SrCaAu3Ag (C2)

This crystal was built from Sr2Au3Ag (Fmmm) by replacing 50% of the Sr by Ca in an ordered pattern.

Method
r2SCAN: meta-GGA DFT (VASP), gave the structure
PBEsol: plane-wave DFT (VASP), relaxed for itself
PET-OMat-S: machine-learned potential, relaxed for itself

Computing times, on virtual CPUs of a shared Intel Xeon server
Method | k-points | One run
r2SCAN (VASP) | 5×5×5 | not given
r2SCAN (GPAW) | 5×5×5 | 14 min on 8 CPUs
PBEsol (VASP) | 5×5×5 | not given
TM (VASP) | 5×5×5 | not given
PET-OMat-S | n/a | under 1 s on 1 CPU
One run is the wall time to compute the 12-atom cell from scratch, at fixed geometry with those k-points, plus any analysis of its bands, orbitals and charges, which differs between methods.

A machine-learned potential finds that this structure, once disturbed, distorts and gains at least 10 meV per atom. The density of states is a broadened average over interpolated bands, and can be 20% or more from the value at the Fermi level itself.

Structure
The crystal is monoclinic (C2). Its primitive cell in extended XYZ format, in Å:
12
Lattice="0 4.6649 8.0459 3.7576 -0.1024 8.1045 3.7576 4.7673 -0.0586" pbc="T T T"
Ca 1.866 2.332 4.023
Ca 1.873 4.665 8.046
Sr 5.633 6.997 12.069
Sr 5.653 4.665 8.046
Ag 3.581 4.692 5.344
Ag 3.581 4.638 10.748
Au 3.934 4.749 2.645
Au 3.934 4.581 13.447
Au 3.891 7.055 6.649
Au 3.891 2.275 9.443
Au 3.626 2.339 6.696
Au 3.626 6.991 9.396

Properties
Method | Formation energy (eV/atom) | Volume per atom (Å³) | Density of states within 0.4 eV of E_F (states/eV per atom)
r2SCAN | −0.665 | 24.19 | 0.33
PBEsol | −0.572 | 23.28 | 0.34
PET-OMat-S | −0.633 | 24.78 | n/a

It has no band gap in r2SCAN.

Stability
At 0 K, PET-OMat-S finds it unstable, with imaginary vibration at the zone centre (down to 28i cm⁻¹).